Relaxed structures from a DFT study of Au on Zr's site in ZrO2 (Pca21)

They can include metastable forms and reference structures, such as a clean host or a free molecule. Learned potentials proposed many of the starting structures, and made any amorphous part.

A periodic cell (AuO128Zr63, charge -3), relaxed in r2SCAN:
192
Lattice="0 10.1442 10.1948 0 10.1442 -10.1948 -10.5722 10.1442 0" pbc="T T T"
O -1.381 10.303 -8.865
O -3.887 15.033 -8.932
O -6.513 15.409 -8.926
O -9.091 20.044 -8.828
O -7.193 18.086 -8.34
O -2.075 13.134 -8.165
Zr -0.163 9.051 -7.716
Zr -2.82 11.3 -7.662
Zr -5.45 14.036 -7.664
Zr -8.098 16.417 -7.655
O -4.071 15.032 -6.371
O -6.713 15.397 -6.373
O -1.402 10.365 -6.346
O -9.326 20.037 -6.314
O -0.703 7.976 -5.821
O -5.976 13.029 -5.845
O -8.608 17.385 -5.79
O -3.352 17.419 -5.834
O -5.987 18.099 -5.806
O -3.335 12.304 -5.74
O -0.688 13.123 -5.633
O -8.53 22.398 -5.614
Zr -2.459 8.97 -5.112
Zr -5.125 11.336 -5.095
Zr -7.761 14.02 -5.101
Zr -2.497 14.031 -5.077
Zr -10.405 16.428 -5.126
Zr -5.122 16.404 -5.101
Zr -7.765 19.1 -5.086
Zr -10.378 21.492 -5.131
O -1.217 5.282 -3.843
O -3.855 9.951 -3.822
O -6.494 10.306 -3.833
O -1.208 10.351 -3.823
O -3.867 15.046 -3.81
O -9.12 15.058 -3.836
O -6.497 15.424 -3.817
O -1.223 15.414 -3.803
O -9.149 20.1 -3.801
O -3.82 20.138 -3.793
O -6.491 20.483 -3.811
O -9.141 25.186 -3.79
O -7.153 13.002 -3.354
O -1.939 7.969 -3.267
O -9.87 17.418 -3.277
O -4.574 17.432 -3.283
O -1.912 18.072 -3.32
O -4.578 12.322 -3.244
O -1.972 13.065 -3.201
O -7.228 18.112 -3.245
O -9.889 22.464 -3.214
O -7.22 23.202 -3.219
Zr -0.169 3.877 -2.626
Zr -2.798 6.255 -2.559
Zr -0.159 8.974 -2.565
Zr -8.113 11.305 -2.562
Zr -2.798 11.326 -2.56
Zr -8.097 16.402 -2.557
Zr -8.101 21.485 -2.561
Zr -5.443 8.968 -2.546
Zr -5.458 14.03 -2.548
Zr -0.169 14.042 -2.549
Zr -2.796 16.426 -2.542
Zr -5.432 19.125 -2.539
O -1.569 20.299 -1.372
O -1.426 5.28 -1.262
O -4.037 9.946 -1.274
O -1.416 10.335 -1.278
O -6.635 10.382 -1.279
O -9.401 15.039 -1.278
O -4.067 15.038 -1.275
O -6.73 15.406 -1.274
O -1.427 15.41 -1.266
O -9.359 20.099 -1.274
O -4.135 20.14 -1.256
O -6.745 20.476 -1.27
O -9.358 25.167 -1.258
O -0.974 2.763 -1.122
O -8.464 12.449 -0.957
O -3.355 7.263 -0.729
O -5.998 7.966 -0.733
O -0.707 7.963 -0.721
O -3.329 12.313 -0.706
O -0.702 13.041 -0.706
O -5.921 13.085 -0.675
O -8.65 17.399 -0.72
O -3.37 17.414 -0.728
O -6.005 18.098 -0.716
O -0.696 18.079 -0.698
O -8.632 22.471 -0.709
O -6.002 23.188 -0.718
O -8.6 27.503 -0.656
O -3.399 22.479 -0.643
Zr -2.458 3.878 0.01
Zr -5.135 6.265 -0.014
Zr -7.805 9.029 -0.017
Zr -2.48 8.962 -0.014
Zr -5.122 11.335 -0.019
Zr -7.798 14.022 -0.008
Zr -2.487 14.038 -0.015
Zr -10.425 16.394 -0.005
Zr -5.127 16.394 -0.006
Zr -7.785 19.097 -0.014
Zr -2.485 19.138 0.017
Zr -10.415 21.475 -0.018
Zr -5.168 21.473 0.008
Zr -7.771 24.19 -0.015
Zr -10.403 26.56 0.021
Au -10.472 12.292 0.477
O -1.245 5.271 1.276
O -3.86 9.953 1.278
O -6.49 10.325 1.272
O -1.226 10.332 1.265
O -9.162 15.035 1.311
O -3.867 15.024 1.272
O -6.508 15.406 1.289
O -1.222 15.386 1.269
O -9.168 20.091 1.258
O -3.948 20.07 1.276
O -6.552 20.468 1.275
O -9.143 25.162 1.287
O -4.572 7.261 1.815
O -1.943 7.951 1.816
O -4.602 12.325 1.838
O -7.285 13.007 1.829
O -1.949 13.025 1.816
O -9.872 17.404 1.83
O -4.592 17.397 1.831
O -7.235 18.094 1.827
O -1.913 18.055 1.822
O -9.874 22.47 1.807
O -7.225 23.173 1.805
O -4.622 22.447 1.859
O -9.874 27.546 1.862
Zr -2.818 6.25 2.538
Zr -5.449 8.955 2.542
Zr -0.173 8.958 2.531
Zr -2.814 11.331 2.538
O -9.939 12.205 2.473
Zr -5.473 14.024 2.538
Zr -0.157 14.036 2.532
Zr -2.806 16.408 2.532
Zr -5.463 19.107 2.535
Zr -8.1 21.471 2.52
Zr -0.213 3.925 2.646
Zr -8.079 11.267 2.588
Zr -8.099 16.393 2.556
O -1.428 5.294 3.846
O -4.069 9.958 3.839
O -6.688 10.318 3.837
O -1.435 10.329 3.81
O -4.091 15.036 3.81
O -6.719 15.401 3.831
O -1.425 15.421 3.804
O -9.354 20.103 3.784
O -4.063 20.097 3.826
O -6.712 20.479 3.818
O -9.369 25.178 3.822
O -9.353 15.034 3.871
O -3.366 12.346 4.338
O -0.718 13.029 4.316
O -8.629 22.492 4.308
O -0.697 7.966 4.361
O -5.982 13.035 4.385
O -8.638 17.411 4.384
O -3.347 17.406 4.38
O -5.993 18.097 4.367
Zr -2.488 14.046 5.044
Zr -2.468 8.971 5.12
Zr -5.1 11.335 5.113
Zr -7.763 14.038 5.128
Zr -10.414 16.436 5.146
Zr -5.126 16.405 5.091
Zr -7.77 19.115 5.09
Zr -10.409 21.472 5.056
O -9.165 20.116 6.302
O -1.187 10.36 6.359
O -3.853 15.041 6.361
O -6.496 15.407 6.377
O -1.947 13.029 6.768
O -9.815 22.532 6.787
O -4.573 12.351 6.937
O -4.577 17.401 6.929
O -7.215 18.097 6.913
O -9.863 17.422 6.959
Zr -5.435 14.041 7.646
Zr -0.146 9.035 7.719
Zr -2.736 11.386 7.707
Zr -8.1 16.43 7.673
O -9.173 19.956 8.815
O -4.046 15.021 8.925
O -6.696 15.413 8.919

A periodic cell (AuO64Zr31, charge +1), relaxed in HSE06:
96
Lattice="10.5722 0 0 5.2861 -10.1442 0 5.2861 0 -10.1948" pbc="T T T"
Zr 16.011 -8.935 -10.175
Zr 13.414 -6.177 -10.157
Zr 8.15 -1.246 -10.178
Zr 18.665 -6.304 -10.144
Au 11.002 -8.887 -9.976
O 20.086 -9.921 -9.046
O 14.71 -9.973 -8.909
O 12.01 -5.228 -8.884
O 17.309 -5.23 -8.908
O 9.369 -4.851 -8.887
O 14.655 -4.865 -8.905
O 6.783 -0.078 -8.948
O 12.081 -0.12 -8.905
O 16.59 -7.898 -8.39
O 13.942 -7.242 -8.371
O 6.04 -2.821 -8.421
O 11.319 -2.833 -8.425
O 8.655 -2.171 -8.384
O 13.951 -2.143 -8.359
O 11.251 -7.918 -8.264
O 8.649 -7.222 -8.34
Zr 13.15 -8.908 -7.572
Zr 18.351 -8.902 -7.629
Zr 10.38 -6.16 -7.582
Zr 15.71 -6.231 -7.622
Zr 7.761 -3.87 -7.63
Zr 13.053 -3.841 -7.613
Zr 5.132 -1.188 -7.644
Zr 10.457 -1.176 -7.633
O 9.147 -9.957 -6.416
O 14.447 -9.963 -6.37
O 6.482 -5.226 -6.353
O 6.522 -0.158 -6.401
O 11.789 -0.153 -6.353
O 11.768 -5.196 -6.337
O 9.115 -4.885 -6.345
O 14.415 -4.881 -6.347
O 15.131 -7.284 -5.853
O 7.193 -2.855 -5.852
O 9.855 -2.201 -5.871
O 7.213 -7.928 -5.835
O 12.501 -7.916 -5.836
O 9.849 -7.255 -5.808
O 12.486 -2.833 -5.846
O 4.57 -2.185 -5.846
Zr 16.023 -8.952 -5.084
Zr 10.737 -8.95 -5.112
Zr 8.086 -6.258 -5.065
Zr 13.392 -6.238 -5.062
Zr 5.441 -3.868 -5.072
Zr 8.092 -1.187 -5.109
Zr 13.382 -1.169 -5.101
Zr 10.727 -3.846 -5.043
O 14.647 -9.971 -3.861
O 9.35 -9.953 -3.84
O 6.719 -5.242 -3.804
O 12.028 -5.24 -3.803
O 9.375 -4.924 -3.807
O 14.668 -4.911 -3.792
O 6.706 -0.187 -3.834
O 12.011 -0.194 -3.789
O 8.662 -2.255 -3.369
O 6.024 -7.932 -3.308
O 11.268 -7.934 -3.312
O 13.954 -7.287 -3.278
O 6.01 -2.865 -3.287
O 11.297 -2.876 -3.269
O 3.366 -2.222 -3.32
O 8.618 -7.273 -3.247
Zr 7.744 -8.968 -2.558
Zr 13.027 -8.968 -2.553
Zr 7.77 -3.887 -2.553
Zr 5.104 -1.184 -2.567
Zr 5.146 -6.296 -2.531
Zr 10.416 -6.266 -2.538
Zr 13.061 -3.896 -2.537
Zr 10.335 -1.176 -2.531
O 8.891 -0.045 -1.431
O 9.04 -10.025 -1.282
O 6.519 -5.276 -1.251
O 11.777 -5.242 -1.261
O 9.148 -4.883 -1.262
O 6.361 -0.152 -1.255
O 1.001 -0.003 -1.275
O 3.862 -5.008 -1.239
O 7.197 -2.879 -0.765
O 1.917 -2.836 -0.773
O 4.548 -2.259 -0.766
O 9.838 -2.238 -0.751
O 12.493 -7.932 -0.745
O 4.66 -7.411 -0.668
O 9.817 -7.279 -0.742
O 7.253 -7.964 -0.618
Zr 5.466 -3.909 0
Zr 10.745 -3.876 -0.016
Zr 8.061 -1.201 -0.019

A periodic cell (AuO64Zr31, net moment 1 μB), relaxed in HSE06:
96
Lattice="10.5722 0 0 5.2861 -10.1442 0 5.2861 0 -10.1948" pbc="T T T"
Zr 18.648 -6.292 -10.159
Zr 13.383 -6.227 -10.175
Au 10.858 -8.807 -9.951
O 19.969 -9.866 -9.012
O 6.691 -0.061 -8.981
O 14.656 -9.974 -8.933
O 11.973 -5.267 -8.893
O 17.274 -5.247 -8.902
O 14.623 -4.882 -8.913
O 9.33 -4.837 -8.905
O 12.024 -0.157 -8.942
O 16.569 -7.926 -8.387
O 13.916 -7.267 -8.375
O 11.288 -2.869 -8.412
O 5.994 -2.84 -8.391
O 8.605 -2.154 -8.369
O 13.924 -2.141 -8.365
O 8.639 -7.217 -8.327
O 11.278 -7.955 -7.966
Zr 18.331 -8.929 -7.666
Zr 5.116 -1.156 -7.675
Zr 10.418 -1.191 -7.666
Zr 13.129 -8.958 -7.598
Zr 15.69 -6.245 -7.63
Zr 10.345 -6.147 -7.576
Zr 7.74 -3.857 -7.644
Zr 13.041 -3.862 -7.635
O 14.457 -9.977 -6.378
O 9.152 -9.95 -6.417
O 6.473 -5.24 -6.358
O 14.406 -4.888 -6.36
O 6.534 -0.205 -6.399
O 11.791 -0.168 -6.41
O 11.767 -5.215 -6.339
O 9.109 -4.882 -6.349
O 4.581 -2.188 -5.857
O 9.868 -2.21 -5.864
O 12.551 -7.975 -5.763
O 7.219 -7.944 -5.84
O 15.145 -7.275 -5.842
O 7.209 -2.885 -5.824
O 12.495 -2.854 -5.846
O 9.859 -7.226 -5.746
Zr 10.754 -8.95 -5.132
Zr 16.031 -8.971 -5.112
Zr 8.079 -6.276 -5.058
Zr 13.392 -6.251 -5.064
Zr 5.442 -3.879 -5.087
Zr 8.107 -1.206 -5.102
Zr 13.394 -1.177 -5.13
Zr 10.735 -3.859 -5.042
O 9.359 -9.971 -3.854
O 14.658 -9.979 -3.864
O 12.009 -0.17 -3.888
O 6.717 -5.257 -3.802
O 12.026 -5.25 -3.803
O 9.372 -4.924 -3.807
O 14.67 -4.922 -3.803
O 6.715 -0.195 -3.842
O 6.003 -7.97 -3.286
O 11.266 -7.965 -3.285
O 13.945 -7.284 -3.26
O 6.006 -2.877 -3.287
O 11.301 -2.885 -3.259
O 8.666 -2.256 -3.343
O 3.361 -2.22 -3.317
O 8.604 -7.281 -3.223
Zr 7.735 -9.028 -2.553
Zr 13.053 -8.986 -2.562
Zr 7.771 -3.891 -2.553
Zr 5.12 -1.185 -2.579
Zr 5.141 -6.305 -2.529
Zr 10.397 -6.292 -2.543
Zr 13.061 -3.899 -2.528
Zr 10.407 -1.163 -2.521
O 14.287 -10.136 -1.409
O 1.362 -0.361 -1.384
O 9.166 -9.957 -1.289
O 6.502 -5.272 -1.256
O 11.767 -5.282 -1.264
O 3.856 -4.984 -1.257
O 9.133 -4.899 -1.262
O 6.444 -0.186 -1.284
O 7.204 -2.884 -0.751
O 4.546 -2.235 -0.774
O 7.152 -7.985 -0.652
O 12.491 -7.958 -0.736
O 9.81 -7.278 -0.72
O 1.962 -2.95 -0.696
O 9.863 -2.231 -0.731
O 4.588 -7.327 -0.648
Zr 2.815 -1.194 -0.056
Zr 10.732 -8.965 -0.014
Zr 5.445 -3.904 -0.012
Zr 10.741 -3.897 -0.011
Zr 8.084 -1.186 -0.042

A periodic cell (AuO64Zr31, charge -1), relaxed in HSE06:
96
Lattice="10.5722 0 0 5.2861 -10.1442 0 5.2861 0 -10.1948" pbc="T T T"
Zr 18.659 -6.281 -10.171
Zr 13.372 -6.231 -10.191
Au 10.838 -8.785 -10.004
O 14.644 -9.978 -8.961
O 19.94 -9.857 -9.046
O 12.006 -0.168 -8.966
O 6.674 -0.031 -9.01
O 11.969 -5.298 -8.883
O 17.271 -5.252 -8.904
O 9.331 -4.854 -8.913
O 14.62 -4.882 -8.916
O 16.554 -7.934 -8.384
O 13.873 -7.26 -8.363
O 11.287 -2.879 -8.41
O 6.002 -2.836 -8.397
O 8.611 -2.163 -8.379
O 13.925 -2.144 -8.379
O 8.645 -7.226 -8.32
Zr 18.328 -8.941 -7.697
Zr 7.76 -3.873 -7.653
Zr 10.406 -1.184 -7.689
Zr 5.119 -1.133 -7.72
Zr 13.073 -8.94 -7.576
Zr 15.684 -6.243 -7.636
Zr 13.041 -3.87 -7.64
O 11.245 -8.021 -7.54
Zr 10.371 -6.233 -7.526
O 9.168 -9.941 -6.454
O 14.47 -9.973 -6.408
O 6.473 -5.239 -6.366
O 9.119 -4.893 -6.354
O 14.417 -4.879 -6.367
O 6.568 -0.269 -6.414
O 11.804 -0.173 -6.439
O 11.794 -5.237 -6.32
O 7.241 -7.949 -5.85
O 12.502 -2.858 -5.852
O 4.589 -2.18 -5.878
O 9.875 -2.21 -5.875
O 15.174 -7.25 -5.841
O 7.23 -2.907 -5.817
O 9.853 -7.156 -5.6
O 12.693 -8.071 -5.534
Zr 10.798 -8.906 -5.208
Zr 13.409 -1.164 -5.157
Zr 16.037 -8.972 -5.142
Zr 5.446 -3.861 -5.1
Zr 10.738 -3.866 -5.053
Zr 8.111 -1.2 -5.12
Zr 8.058 -6.263 -5.044
Zr 13.415 -6.247 -5.037
O 14.66 -9.968 -3.888
O 9.36 -9.947 -3.897
O 6.704 -0.202 -3.861
O 12.005 -0.159 -3.927
O 6.71 -5.239 -3.795
O 12.026 -5.244 -3.796
O 9.364 -4.899 -3.803
O 14.675 -4.911 -3.81
O 8.664 -2.248 -3.35
O 5.996 -7.964 -3.312
O 6.003 -2.862 -3.295
O 11.298 -2.883 -3.268
O 3.363 -2.209 -3.341
O 11.243 -7.971 -3.248
O 8.573 -7.247 -3.175
O 13.946 -7.247 -3.205
Zr 7.735 -9.028 -2.582
Zr 13.037 -8.976 -2.602
Zr 7.768 -3.874 -2.554
Zr 5.12 -1.154 -2.613
Zr 5.143 -6.3 -2.523
Zr 10.385 -6.289 -2.549
Zr 13.059 -3.881 -2.529
Zr 10.409 -1.156 -2.536
O 8.982 -0.006 -1.455
O 1.423 -0.427 -1.448
O 9.18 -9.932 -1.313
O 11.766 -5.283 -1.266
O 3.855 -4.956 -1.267
O 9.127 -4.887 -1.262
O 6.443 -0.182 -1.305
O 6.496 -5.257 -1.247
O 4.547 -2.224 -0.786
O 7.142 -7.973 -0.696
O 12.501 -7.967 -0.722
O 4.574 -7.293 -0.668
O 9.817 -7.259 -0.697
O 1.968 -2.962 -0.688
O 7.203 -2.88 -0.749
O 9.873 -2.221 -0.737
Zr 2.822 -1.177 -0.073
Zr 8.08 -1.178 -0.062
Zr 10.73 -8.963 -0.033
Zr 5.425 -3.902 -0.002
Zr 10.745 -3.895 -0.012

A periodic cell (AuO64Zr31, charge -2, net moment 1 μB), relaxed in HSE06:
96
Lattice="10.5722 0 0 5.2861 -10.1442 0 5.2861 0 -10.1948" pbc="T T T"
Au 10.815 -8.765 -10.036
O 14.639 -9.982 -8.958
O 19.852 -9.967 -8.956
O 11.968 -0.197 -8.96
O 11.963 -5.317 -8.894
O 17.267 -5.262 -8.906
O 9.327 -4.869 -8.922
O 14.626 -4.902 -8.914
O 6.713 -0.146 -8.923
O 16.553 -7.957 -8.374
O 13.864 -7.288 -8.376
O 5.992 -2.867 -8.377
O 11.281 -2.9 -8.39
O 8.628 -2.194 -8.371
O 13.925 -2.211 -8.372
O 8.642 -7.245 -8.333
Zr 18.337 -8.978 -7.705
Zr 7.753 -3.887 -7.657
Zr 10.397 -1.196 -7.69
Zr 5.113 -1.142 -7.707
Zr 13.051 -8.982 -7.595
O 11.222 -8.058 -7.554
Zr 15.681 -6.262 -7.648
Zr 13.039 -3.9 -7.645
Zr 10.365 -6.256 -7.544
O 14.46 -9.986 -6.407
O 9.165 -9.949 -6.415
O 6.471 -5.252 -6.37
O 9.123 -4.9 -6.365
O 14.417 -4.894 -6.372
O 6.551 -0.276 -6.368
O 11.804 -0.188 -6.434
O 11.789 -5.258 -6.326
O 7.246 -7.957 -5.851
O 4.582 -2.193 -5.855
O 9.874 -2.21 -5.858
O 15.171 -7.258 -5.846
O 7.235 -2.913 -5.814
O 12.507 -2.874 -5.838
O 9.857 -7.159 -5.617
O 12.682 -8.07 -5.547
Zr 10.796 -8.912 -5.196
Zr 16.043 -8.972 -5.146
Zr 8.061 -6.269 -5.053
Zr 5.45 -3.871 -5.101
Zr 10.738 -3.873 -5.064
Zr 8.106 -1.202 -5.107
Zr 13.405 -1.171 -5.137
Zr 13.41 -6.257 -5.046
O 14.663 -9.96 -3.879
O 9.369 -9.95 -3.88
O 12.002 -0.154 -3.917
O 6.724 -5.224 -3.805
O 12.02 -5.24 -3.802
O 9.365 -4.885 -3.809
O 14.668 -4.904 -3.822
O 6.711 -0.196 -3.838
O 5.999 -7.938 -3.342
O 5.994 -2.856 -3.292
O 11.286 -2.872 -3.272
O 3.355 -2.194 -3.318
O 8.653 -2.232 -3.333
O 11.251 -7.964 -3.245
O 8.603 -7.242 -3.215
O 13.935 -7.242 -3.219
Zr 7.737 -8.996 -2.572
Zr 13.041 -8.973 -2.588
Zr 10.392 -6.278 -2.554
Zr 5.12 -1.148 -2.592
Zr 5.13 -6.286 -2.52
Zr 7.764 -3.868 -2.549
Zr 13.047 -3.867 -2.532
Zr 10.412 -1.146 -2.524
O 1.415 -0.404 -1.435
O 8.986 -0.001 -1.435
O 9.179 -9.921 -1.304
O 11.776 -5.269 -1.273
O 6.489 -5.225 -1.261
O 3.848 -4.866 -1.28
O 9.128 -4.886 -1.27
O 6.447 -0.172 -1.296
O 7.248 -7.9 -0.814
O 4.555 -2.195 -0.759
O 12.515 -7.974 -0.712
O 4.541 -7.167 -0.733
O 9.872 -7.236 -0.696
O 1.952 -2.943 -0.682
O 7.199 -2.876 -0.739
O 9.871 -2.224 -0.729
Zr 2.8 -1.16 -0.051
Zr 10.726 -8.96 -0.029
Zr 13.388 -6.263 -0.003
Zr 8.079 -6.249 -0.016
Zr 5.418 -3.889 -0.005
Zr 10.741 -3.899 0.001
Zr 8.084 -1.177 -0.034

A periodic cell (AuO64Zr31, charge -3), relaxed in HSE06:
96
Lattice="10.5722 0 0 5.2861 -10.1442 0 5.2861 0 -10.1948" pbc="T T T"
Zr 13.357 -6.24 -10.189
Zr 10.702 -3.853 -10.188
Zr 16.025 -3.902 -10.171
Zr 13.395 -1.157 -10.185
Au 11.233 -8.166 -9.725
O 14.618 -9.985 -8.941
O 19.802 -10.04 -8.876
O 11.991 -5.261 -8.877
O 17.275 -5.275 -8.906
O 9.352 -4.91 -8.924
O 14.642 -4.926 -8.912
O 11.937 -0.211 -8.95
O 6.78 -0.36 -8.77
O 16.549 -7.98 -8.365
O 13.869 -7.296 -8.362
O 11.294 -2.893 -8.363
O 8.677 -2.266 -8.385
O 13.945 -2.271 -8.376
O 8.624 -7.252 -8.344
O 5.979 -2.92 -8.346
Zr 18.363 -9.011 -7.71
O 11.128 -8.144 -7.659
Zr 15.69 -6.284 -7.653
Zr 7.739 -3.897 -7.654
Zr 10.386 -1.208 -7.683
Zr 5.116 -1.135 -7.693
Zr 13.025 -9.02 -7.598
Zr 10.353 -6.246 -7.553
Zr 13.053 -3.903 -7.63
O 9.161 -9.962 -6.36
O 14.44 -10.011 -6.395
O 6.471 -5.274 -6.358
O 9.121 -4.912 -6.366
O 14.424 -4.908 -6.368
O 11.808 -0.213 -6.426
O 11.776 -5.268 -6.325
O 6.519 -0.258 -6.285
O 7.252 -7.974 -5.865
O 15.154 -7.286 -5.87
O 7.236 -2.909 -5.816
O 12.511 -2.896 -5.807
O 4.574 -2.219 -5.835
O 9.874 -2.218 -5.838
O 9.87 -7.187 -5.676
O 12.612 -8.032 -5.646
Zr 16.044 -8.981 -5.16
Zr 10.775 -8.938 -5.129
Zr 8.07 -6.295 -5.056
Zr 13.401 -6.265 -5.069
Zr 5.457 -3.888 -5.093
Zr 8.103 -1.206 -5.07
Zr 13.409 -1.198 -5.12
Zr 10.736 -3.876 -5.05
O 14.682 -9.967 -3.862
O 12.001 -0.18 -3.905
O 9.387 -9.983 -3.847
O 6.759 -5.21 -3.803
O 12.023 -5.242 -3.798
O 9.379 -4.897 -3.802
O 14.675 -4.91 -3.82
O 6.744 -0.173 -3.787
O 6.013 -7.921 -3.435
O 8.666 -7.287 -3.299
O 13.928 -7.266 -3.308
O 11.279 -2.867 -3.257
O 5.995 -2.842 -3.295
O 3.352 -2.195 -3.285
O 8.654 -2.234 -3.313
O 11.27 -7.955 -3.243
Zr 7.735 -9.005 -2.608
Zr 13.072 -8.953 -2.528
Zr 5.13 -6.309 -2.522
Zr 10.392 -6.282 -2.542
Zr 7.756 -3.861 -2.527
Zr 13.044 -3.869 -2.526
Zr 5.13 -1.158 -2.545
Zr 10.422 -1.129 -2.481
O 1.373 -0.307 -1.382
O 8.994 -0.001 -1.405
O 9.153 -9.901 -1.285
O 11.774 -5.263 -1.267
O 9.114 -4.887 -1.267
O 3.837 -4.816 -1.264
O 6.441 -0.159 -1.27
O 6.445 -5.18 -1.249
O 7.25 -7.711 -1.102
O 4.407 -7.22 -0.909
O 12.469 -7.963 -0.707
O 9.86 -7.233 -0.685
O 1.93 -2.915 -0.685
O 7.191 -2.85 -0.733
O 4.555 -2.162 -0.737
O 9.871 -2.233 -0.715
Zr 10.709 -8.962 -0.013
Zr 13.411 -6.274 -0.021
Zr 2.753 -1.14 -0.025

A periodic cell (AuO64Zr31, charge +1), relaxed in DD-RSH-CAM:
96
Lattice="10.5722 0 0 5.2861 -10.1442 0 5.2861 0 -10.1948" pbc="T T T"
Zr 16.014 -8.923 -10.156
Zr 10.752 -3.906 -10.175
Zr 8.159 -1.267 -10.158
Zr 18.659 -6.306 -10.122
Zr 13.413 -6.18 -10.14
Au 11.023 -8.876 -9.981
O 20.123 -9.933 -9.052
O 6.819 -0.051 -8.955
O 14.741 -9.996 -8.903
O 12.04 -5.206 -8.874
O 17.331 -5.211 -8.898
O 9.396 -4.87 -8.876
O 14.682 -4.884 -8.897
O 12.112 -0.098 -8.899
O 16.605 -7.874 -8.409
O 13.959 -7.267 -8.393
O 8.66 -7.24 -8.353
O 6.062 -2.792 -8.445
O 11.343 -2.808 -8.448
O 8.681 -2.2 -8.398
O 13.973 -2.164 -8.384
O 11.271 -7.895 -8.292
Zr 13.148 -8.9 -7.553
Zr 18.351 -8.892 -7.61
Zr 10.38 -6.173 -7.564
Zr 15.71 -6.236 -7.604
Zr 7.765 -3.867 -7.613
Zr 13.058 -3.834 -7.596
Zr 5.135 -1.19 -7.635
Zr 10.463 -1.185 -7.615
O 9.124 -9.975 -6.415
O 14.423 -9.982 -6.366
O 6.497 -0.138 -6.399
O 6.455 -5.205 -6.343
O 11.74 -5.176 -6.329
O 9.088 -4.907 -6.335
O 14.388 -4.9 -6.337
O 11.766 -0.133 -6.346
O 7.192 -7.905 -5.853
O 12.485 -7.894 -5.855
O 15.113 -7.308 -5.873
O 7.178 -2.833 -5.872
O 12.468 -2.806 -5.87
O 4.553 -2.207 -5.872
O 9.84 -2.222 -5.887
O 9.831 -7.278 -5.827
Zr 10.734 -8.944 -5.1
Zr 16.017 -8.949 -5.07
Zr 5.436 -3.861 -5.057
Zr 8.089 -1.191 -5.095
Zr 13.38 -1.173 -5.089
Zr 8.084 -6.266 -5.047
Zr 13.389 -6.244 -5.044
Zr 10.724 -3.838 -5.026
O 14.668 -9.99 -3.857
O 9.374 -9.972 -3.835
O 6.743 -5.225 -3.792
O 12.052 -5.221 -3.794
O 9.398 -4.942 -3.798
O 14.691 -4.931 -3.784
O 6.725 -0.169 -3.829
O 12.033 -0.174 -3.787
O 8.675 -2.279 -3.39
O 6.037 -7.909 -3.324
O 11.285 -7.913 -3.334
O 8.633 -7.296 -3.266
O 13.968 -7.309 -3.294
O 11.311 -2.856 -3.288
O 6.023 -2.843 -3.307
O 3.382 -2.245 -3.346
Zr 5.101 -1.19 -2.551
Zr 7.744 -8.968 -2.55
Zr 13.022 -8.963 -2.539
Zr 5.144 -6.299 -2.515
Zr 10.417 -6.273 -2.522
Zr 7.771 -3.881 -2.538
Zr 13.064 -3.89 -2.524
Zr 10.329 -1.184 -2.521
O 8.857 -0.076 -1.439
O 6.246 -10.118 -1.288
O 9.001 -10.053 -1.278
O 11.751 -5.219 -1.255
O 9.124 -4.9 -1.252
O 6.327 -0.127 -1.25
O 6.495 -5.264 -1.237
O 3.835 -5.03 -1.23
O 12.484 -7.907 -0.767
O 9.806 -7.298 -0.76
O 7.18 -2.858 -0.784
O 1.904 -2.815 -0.792
O 4.536 -2.285 -0.785
O 9.823 -2.26 -0.77
O 4.647 -7.441 -0.684
O 7.241 -7.945 -0.641
Zr 10.744 -3.868 -0.001
Zr 8.058 -1.208 -0.005

A periodic cell (AuO64Zr31, net moment 1 μB), relaxed in DD-RSH-CAM:
96
Lattice="10.5722 0 0 5.2861 -10.1442 0 5.2861 0 -10.1948" pbc="T T T"
Zr 13.383 -6.23 -10.159
Zr 16.025 -3.894 -10.191
Zr 18.636 -6.292 -10.146
Au 10.856 -8.808 -9.959
O 19.978 -9.878 -8.999
O 6.715 -0.035 -8.979
O 14.681 -9.991 -8.921
O 11.994 -5.244 -8.882
O 17.293 -5.225 -8.892
O 14.644 -4.899 -8.9
O 9.352 -4.848 -8.894
O 12.046 -0.137 -8.939
O 16.587 -7.902 -8.414
O 13.93 -7.289 -8.398
O 6.011 -2.812 -8.416
O 11.303 -2.847 -8.436
O 8.622 -2.172 -8.39
O 13.938 -2.159 -8.39
O 8.65 -7.228 -8.344
O 11.303 -7.93 -7.938
Zr 18.329 -8.923 -7.651
Zr 5.116 -1.157 -7.666
Zr 13.14 -8.96 -7.586
Zr 15.691 -6.252 -7.617
Zr 13.044 -3.853 -7.618
Zr 7.739 -3.845 -7.634
Zr 10.421 -1.198 -7.649
Zr 10.336 -6.135 -7.549
O 9.131 -9.967 -6.412
O 14.435 -9.998 -6.367
O 6.51 -0.186 -6.396
O 11.768 -0.149 -6.407
O 6.437 -5.216 -6.349
O 11.737 -5.185 -6.328
O 9.08 -4.903 -6.343
O 14.377 -4.908 -6.348
O 7.202 -7.92 -5.86
O 15.127 -7.3 -5.865
O 12.48 -2.829 -5.868
O 4.565 -2.208 -5.884
O 9.854 -2.233 -5.885
O 12.538 -7.951 -5.786
O 9.84 -7.248 -5.764
O 7.194 -2.862 -5.848
Zr 16.031 -8.971 -5.1
Zr 10.756 -8.943 -5.117
Zr 5.437 -3.867 -5.072
Zr 8.107 -1.214 -5.087
Zr 13.396 -1.184 -5.118
Zr 8.076 -6.285 -5.04
Zr 13.39 -6.257 -5.045
Zr 10.731 -3.85 -5.022
O 14.689 -10.004 -3.856
O 12.04 -0.142 -3.893
O 9.388 -9.991 -3.848
O 6.743 -5.238 -3.792
O 12.055 -5.229 -3.792
O 9.399 -4.946 -3.799
O 14.698 -4.942 -3.795
O 6.743 -0.178 -3.835
O 8.685 -2.287 -3.373
O 6.019 -7.951 -3.3
O 11.281 -7.943 -3.31
O 13.962 -7.307 -3.279
O 6.025 -2.856 -3.308
O 11.319 -2.864 -3.279
O 3.38 -2.244 -3.341
O 8.619 -7.307 -3.247
Zr 5.125 -1.189 -2.567
Zr 7.741 -9.032 -2.542
Zr 13.05 -8.982 -2.549
Zr 5.142 -6.312 -2.514
Zr 10.396 -6.299 -2.526
Zr 7.778 -3.888 -2.541
Zr 13.068 -3.893 -2.509
Zr 10.411 -1.175 -2.502
O 1.368 -0.379 -1.401
O 8.97 -0.027 -1.413
O 9.15 -9.97 -1.277
O 11.738 -5.265 -1.259
O 9.108 -4.916 -1.254
O 6.422 -0.166 -1.277
O 6.477 -5.258 -1.244
O 3.834 -5.003 -1.249
O 12.477 -7.937 -0.758
O 7.182 -2.863 -0.777
O 4.532 -2.253 -0.797
O 9.846 -2.255 -0.752
O 7.139 -7.961 -0.673
O 4.559 -7.346 -0.667
O 9.796 -7.298 -0.739
O 1.949 -2.939 -0.71
Zr 2.81 -1.2 -0.05
Zr 10.727 -8.96 -0.002
Zr 5.441 -3.896 0.001
Zr 8.072 -1.197 -0.028
